Relaxed structures: In2GaAlO6

Biaxial strain was applied to In2GaAlO6 in the (0001) plane. Positive strain is tensile. The atoms and the rest of the lattice relaxed, so that the only stress is the imposed one.

In2GaAlO6 (P-6m2), -0.5% biaxial strain in the (0001) plane, relaxed in PBEsol (VASP):
{"group": "P-6m2", "cell": {"a": 3.277, "c": 12.039}, "sites": [["Al", "1a", 0, 0, 0], ["Ga", "1d", "1/3", "2/3", 0.5], ["In", "2i", "2/3", "1/3", 0.246], ["O", "1e", "2/3", "1/3", 0], ["O", "1f", "2/3", "1/3", 0.5], ["O", "2g", 0, 0, 0.156], ["O", "2h", "1/3", "2/3", 0.3357]]}

In2GaAlO6 (P-6m2), +0.5% biaxial strain in the (0001) plane, relaxed in PBEsol (VASP):
{"group": "P-6m2", "cell": {"a": 3.31, "c": 11.93}, "sites": [["Al", "1a", 0, 0, 0], ["Ga", "1d", "1/3", "2/3", 0.5], ["In", "2i", "2/3", "1/3", 0.246], ["O", "1e", "2/3", "1/3", 0], ["O", "1f", "2/3", "1/3", 0.5], ["O", "2g", 0, 0, 0.1568], ["O", "2h", "1/3", "2/3", 0.335]]}

In2GaAlO6 (P-6m2), +1% biaxial strain in the (0001) plane, relaxed in PBEsol (VASP):
{"group": "P-6m2", "cell": {"a": 3.326, "c": 11.874}, "sites": [["Al", "1a", 0, 0, 0], ["Ga", "1d", "1/3", "2/3", 0.5], ["In", "2i", "2/3", "1/3", 0.246], ["O", "1e", "2/3", "1/3", 0], ["O", "1f", "2/3", "1/3", 0.5], ["O", "2g", 0, 0, 0.1572], ["O", "2h", "1/3", "2/3", 0.3347]]}

In2GaAlO6 (P-6m2), +1% biaxial strain in the (0001) plane, other dimensions held, relaxed in PBEsol (VASP):
{"group": "P-6m2", "cell": {"a": 3.326, "c": 11.985}, "sites": [["Al", "1a", 0, 0, 0], ["Ga", "1d", "1/3", "2/3", 0.5], ["In", "2i", "2/3", "1/3", 0.246], ["O", "1e", "2/3", "1/3", 0], ["O", "1f", "2/3", "1/3", 0.5], ["O", "2g", 0, 0, 0.1568], ["O", "2h", "1/3", "2/3", 0.3349]]}
